Crystal record: Mg2AlGa3Ge2N8 (Cm)

This crystal was modelled from MgGa2GeN4 (I-42m) by rearranging the Mg and Ge atoms into a pattern of space group Amm2, then replacing 25% of the Ga by Al in an ordered pattern.

VASP relaxed the cell in r2SCAN, with PBE PAW potentials (N, Mg, Al, Ga_d, Ge_d), a 520 eV cutoff, Gaussian smearing of 0.02 eV. That geometry also served for the hybrid HSE06 (VASP). A copy was also relaxed with PBEsol (VASP).

Computing times, on virtual CPUs of a shared AMD EPYC server
Method | k-points | One run
r2SCAN (VASP) | 5×5×5 | 3.9 min on 8 CPUs
PBEsol (VASP) | 5×5×5 | 3.4 min on 4 CPUs
HSE06 (VASP) | 3×3×3 | 13 min on 16 CPUs
One run is the wall time to compute the 16-atom cell from scratch, at fixed geometry with those k-points, plus any analysis of its bands, orbitals and charges, which differs between methods.

Optical values are for the mean permittivity over polarisations, from direct transitions, broadened by 0.1 eV or more, and lack excitons, local fields and phonons. They have a k-mesh of their own (8×8×8), which can leave them a few per cent off. For HSE06 they come from the transitions of r2SCAN, all moved by the difference between the direct gaps, which can jump by a few tenths of an eV where that gap changes its k-point or its bands. The onset of absorption is not the band gap. In tests on known crystals, it was typically 23% too low in PBEsol and 8% too low in r2SCAN, but 9% too high with the hybrid HSE06.

Property | Method and value
Band gap (eV) | r2SCAN gives 0.92, HSE06 gives 1.83, PBEsol gives 0.48
Formation energy (eV/atom) | r2SCAN gives −0.716, PBEsol gives −0.649
Volume per atom (Å³) | r2SCAN gives 11.54, PBEsol gives 11.54
Onset of strong absorption (10 per μm), in eV | r2SCAN gives 3.87, HSE06 gives 4.51, PBEsol gives 3.41

In r2SCAN the gap is direct in this ordered cell; the valence edge is mainly N p; the conduction edge is mainly N s and Ge s.

At 0 K, the machine-learned potential PET-OMAD-S finds no imaginary vibration at the zone centre.

data_Mg2AlGa3Ge2N8
_symmetry_space_group_name_H-M 'Cm'
_symmetry_Int_Tables_number 8
_cell_length_a 11.074
_cell_length_b 6.359
_cell_length_c 6.428
_cell_angle_alpha 90
_cell_angle_beta 125.35
_cell_angle_gamma 90
loop_
_atom_site_label
_atom_site_fract_x
_atom_site_fract_y
_atom_site_fract_z
N1 0.3759 0.2556 0.4065
N2 0.3731 0.25 0.8794
N3 0.1161 0 0.8756
N4 0.6206 0 0.8897
N5 0.629 0 0.3977
N6 0.1269 0 0.3992
Mg1 0.2469 0.2483 0.0157
Ge1 0.2572 0.2503 0.5253
Al1 0.9995 0 0.5312
Ga1 0.5008 0 0.5355
Ga2 0.5004 0 0.0036
Ga3 0.0008 0 0.0004